Relaxed structures: HfTiAl2

One point defect at a time was put into HfTiAl2: Al-on-Ti antisite; Ti-on-Hf antisite; H interstitial. The perfect cell has 32 atoms. Its lattice was held, and the atoms relaxed.

A neutral Al-on-Ti antisite in HfTiAl2 (P4/mmm), 32-atom cell, relaxed in r2SCAN:
{"group": "I4/mmm", "cell": {"a": 11.581, "c": 8.285}, "sites": [["Al", "2a", 0, 0, 0], ["Al", "16k", 0.1246, 0.3754, 0.25], ["Al", "16m", 0.1261, 0.1261, 0.2529], ["Hf", "8i", 0, 0.2434, 0], ["Hf", "8j", 0, 0.2482, 0.5], ["Ti", "2b", 0, 0, 0.5], ["Ti", "4c", 0, 0.5, 0], ["Ti", "8h", 0.249, 0.249, 0]]}

A neutral Al-on-Ti antisite in HfTiAl2 (P4/mmm), 32-atom cell, relaxed in PBEsol:
{"group": "I4/mmm", "cell": {"a": 11.511, "c": 8.237}, "sites": [["Al", "2a", 0, 0, 0], ["Al", "16k", 0.1246, 0.3754, 0.25], ["Al", "16m", 0.126, 0.126, 0.2529], ["Hf", "8i", 0, 0.2437, 0], ["Hf", "8j", 0, 0.2483, 0.5], ["Ti", "2b", 0, 0, 0.5], ["Ti", "4c", 0, 0.5, 0], ["Ti", "8h", 0.249, 0.249, 0]]}

A neutral Ti-on-Hf antisite in HfTiAl2 (P4/mmm), 32-atom cell, relaxed in r2SCAN:
{"group": "I4/mmm", "cell": {"a": 11.581, "c": 8.285}, "sites": [["Al", "16k", 0.125, 0.375, 0.25], ["Al", "16m", 0.1235, 0.1235, 0.2476], ["Hf", "2b", 0, 0, 0.5], ["Hf", "4c", 0, 0.5, 0], ["Hf", "8h", 0.2496, 0.2496, 0.5], ["Ti", "2a", 0, 0, 0], ["Ti", "8i", 0, 0.2468, 0], ["Ti", "8j", 0, 0.2491, 0.5]]}

A neutral Ti-on-Hf antisite in HfTiAl2 (P4/mmm), 32-atom cell, relaxed in PBEsol:
{"group": "I4/mmm", "cell": {"a": 11.511, "c": 8.237}, "sites": [["Al", "16k", 0.125, 0.375, 0.25], ["Al", "16m", 0.1235, 0.1235, 0.2474], ["Hf", "2b", 0, 0, 0.5], ["Hf", "4c", 0, 0.5, 0], ["Hf", "8h", 0.2495, 0.2495, 0.5], ["Ti", "2a", 0, 0, 0], ["Ti", "8i", 0, 0.2469, 0], ["Ti", "8j", 0, 0.2489, 0.5]]}

A neutral H interstitial in HfTiAl2 (P4/mmm), 32-atom cell, relaxed in r2SCAN:
{"group": "Fmm2", "cell": {"a": 16.377, "b": 16.377, "c": 8.285}, "sites": [["Al", "4a", 0, 0, 0.3782], ["Al", "4a", 0, 0, 0.8626], ["Al", "8b", 0.25, 0.25, 0.3719], ["Al", "8c", 0, 0.2494, 0.372], ["Al", "8d", 0.2495, 0, 0.3721], ["Al", "16e", 0.1246, 0.1248, 0.3721], ["Al", "16e", 0.1254, 0.1254, 0.8719], ["H", "4a", 0, 0, 0.0979], ["Hf", "8d", 0.1257, 0, 0.6235], ["Hf", "8d", 0.1259, 0, 0.1208], ["Hf", "16e", 0.1248, 0.2498, 0.122], ["Ti", "8c", 0, 0.1246, 0.1197], ["Ti", "8c", 0, 0.1253, 0.6246], ["Ti", "16e", 0.25, 0.1249, 0.622]]}

A neutral H interstitial in HfTiAl2 (P4/mmm), 32-atom cell, relaxed in PBEsol:
{"group": "Fmm2", "cell": {"a": 16.279, "b": 16.279, "c": 8.237}, "sites": [["Al", "4a", 0, 0, 0.1364], ["Al", "4a", 0, 0, 0.6219], ["Al", "8b", 0.25, 0.25, 0.1285], ["Al", "8c", 0, 0.2496, 0.6284], ["Al", "8d", 0.2497, 0, 0.6284], ["Al", "16e", 0.1247, 0.1249, 0.6284], ["Al", "16e", 0.1252, 0.1252, 0.1284], ["H", "4a", 0, 0, 0.8896], ["Hf", "8d", 0.1256, 0, 0.3776], ["Hf", "8d", 0.1262, 0, 0.8791], ["Hf", "16e", 0.1248, 0.2499, 0.8784], ["Ti", "8c", 0, 0.1248, 0.88], ["Ti", "8c", 0, 0.1253, 0.3767], ["Ti", "16e", 0.2499, 0.1249, 0.3784]]}
